Relaxed structures: ScGe2BiTe5

Biaxial strain was applied to ScGe2BiTe5 in the (0001) plane. Positive strain is tensile. Indices refer to the conventional cell of the ordered crystal (P3m1). The atoms and the rest of the lattice relaxed, so that the only stress is the imposed one.

ScGe2BiTe5 (P3m1), relaxed in rev-vdW-DF2 (VASP):
{"group": "P3m1", "cell": {"a": 4.24, "c": 17.182}, "sites": [["Bi", "1a", 0, 0, 0.3242], ["Ge", "1b", "1/3", "2/3", 0.0994], ["Ge", "1c", "2/3", "1/3", 0.8981], ["Sc", "1a", 0, 0, 0.6841], ["Te", "1a", 0, 0, 0.9915], ["Te", "1b", "1/3", "2/3", 0.4278], ["Te", "1b", "1/3", "2/3", 0.7879], ["Te", "1c", "2/3", "1/3", 0.192], ["Te", "1c", "2/3", "1/3", 0.595]]}

ScGe2BiTe5 (P3m1), -1% biaxial strain in the (0001) plane, relaxed in r2SCAN+rVV10 (VASP):
{"group": "P3m1", "cell": {"a": 4.188, "c": 17.358}, "sites": [["Bi", "1a", 0, 0, 0.3208], ["Ge", "1b", "1/3", "2/3", 0.0978], ["Ge", "1c", "2/3", "1/3", 0.8995], ["Sc", "1a", 0, 0, 0.6868], ["Te", "1a", 0, 0, 0.9922], ["Te", "1b", "1/3", "2/3", 0.4235], ["Te", "1b", "1/3", "2/3", 0.792], ["Te", "1c", "2/3", "1/3", 0.1897], ["Te", "1c", "2/3", "1/3", 0.5978]]}

ScGe2BiTe5 (P3m1), -1% biaxial strain in the (0001) plane, relaxed in rev-vdW-DF2 (VASP):
{"group": "P3m1", "cell": {"a": 4.198, "c": 17.32}, "sites": [["Bi", "1a", 0, 0, 0.3245], ["Ge", "1b", "1/3", "2/3", 0.0993], ["Ge", "1c", "2/3", "1/3", 0.8979], ["Sc", "1a", 0, 0, 0.6842], ["Te", "1a", 0, 0, 0.9914], ["Te", "1b", "1/3", "2/3", 0.4284], ["Te", "1b", "1/3", "2/3", 0.7879], ["Te", "1c", "2/3", "1/3", 0.192], ["Te", "1c", "2/3", "1/3", 0.5944]]}

ScGe2BiTe5 (P3m1), -2% biaxial strain in the (0001) plane, relaxed in r2SCAN+rVV10 (VASP):
{"group": "P3m1", "cell": {"a": 4.146, "c": 17.489}, "sites": [["Bi", "1a", 0, 0, 0.3212], ["Ge", "1b", "1/3", "2/3", 0.0978], ["Ge", "1c", "2/3", "1/3", 0.8993], ["Sc", "1a", 0, 0, 0.6868], ["Te", "1a", 0, 0, 0.9921], ["Te", "1b", "1/3", "2/3", 0.4241], ["Te", "1b", "1/3", "2/3", 0.7919], ["Te", "1c", "2/3", "1/3", 0.1897], ["Te", "1c", "2/3", "1/3", 0.5972]]}

ScGe2BiTe5 (P3m1), -2% biaxial strain in the (0001) plane, relaxed in rev-vdW-DF2 (VASP):
{"group": "P3m1", "cell": {"a": 4.155, "c": 17.457}, "sites": [["Bi", "1a", 0, 0, 0.3249], ["Ge", "1b", "1/3", "2/3", 0.0993], ["Ge", "1c", "2/3", "1/3", 0.8977], ["Sc", "1a", 0, 0, 0.6842], ["Te", "1a", 0, 0, 0.9913], ["Te", "1b", "1/3", "2/3", 0.4291], ["Te", "1b", "1/3", "2/3", 0.7878], ["Te", "1c", "2/3", "1/3", 0.192], ["Te", "1c", "2/3", "1/3", 0.5938]]}

ScGe2BiTe5 (P3m1), -3% biaxial strain in the (0001) plane, relaxed in r2SCAN+rVV10 (VASP):
{"group": "P3m1", "cell": {"a": 4.104, "c": 17.619}, "sites": [["Bi", "1a", 0, 0, 0.3217], ["Ge", "1b", "1/3", "2/3", 0.0978], ["Ge", "1c", "2/3", "1/3", 0.899], ["Sc", "1a", 0, 0, 0.6868], ["Te", "1a", 0, 0, 0.9919], ["Te", "1b", "1/3", "2/3", 0.4249], ["Te", "1b", "1/3", "2/3", 0.7918], ["Te", "1c", "2/3", "1/3", 0.1896], ["Te", "1c", "2/3", "1/3", 0.5965]]}

ScGe2BiTe5 (P3m1), -3% biaxial strain in the (0001) plane, relaxed in rev-vdW-DF2 (VASP):
{"group": "P3m1", "cell": {"a": 4.113, "c": 17.596}, "sites": [["Bi", "1a", 0, 0, 0.3253], ["Ge", "1b", "1/3", "2/3", 0.0993], ["Ge", "1c", "2/3", "1/3", 0.8975], ["Sc", "1a", 0, 0, 0.6842], ["Te", "1a", 0, 0, 0.9912], ["Te", "1b", "1/3", "2/3", 0.4298], ["Te", "1b", "1/3", "2/3", 0.7878], ["Te", "1c", "2/3", "1/3", 0.192], ["Te", "1c", "2/3", "1/3", 0.5931]]}

ScGe2BiTe5 (P3m1), -3% biaxial strain in the (0001) plane, other dimensions held, relaxed in r2SCAN+rVV10 (VASP):
{"group": "P3m1", "cell": {"a": 4.104, "c": 17.224}, "sites": [["Bi", "1a", 0, 0, 0.3238], ["Ge", "1b", "1/3", "2/3", 0.0985], ["Ge", "1c", "2/3", "1/3", 0.8987], ["Sc", "1a", 0, 0, 0.6847], ["Te", "1a", 0, 0, 0.9919], ["Te", "1b", "1/3", "2/3", 0.4285], ["Te", "1b", "1/3", "2/3", 0.7902], ["Te", "1c", "2/3", "1/3", 0.1907], ["Te", "1c", "2/3", "1/3", 0.593]]}

ScGe2BiTe5 (P3m1), -3% biaxial strain in the (0001) plane, other dimensions held, relaxed in rev-vdW-DF2 (VASP):
{"group": "P3m1", "cell": {"a": 4.113, "c": 17.182}, "sites": [["Bi", "1a", 0, 0, 0.3266], ["Ge", "1b", "1/3", "2/3", 0.0996], ["Ge", "1c", "2/3", "1/3", 0.8972], ["Sc", "1a", 0, 0, 0.6827], ["Te", "1a", 0, 0, 0.9913], ["Te", "1b", "1/3", "2/3", 0.4326], ["Te", "1b", "1/3", "2/3", 0.7868], ["Te", "1c", "2/3", "1/3", 0.1928], ["Te", "1c", "2/3", "1/3", 0.5905]]}
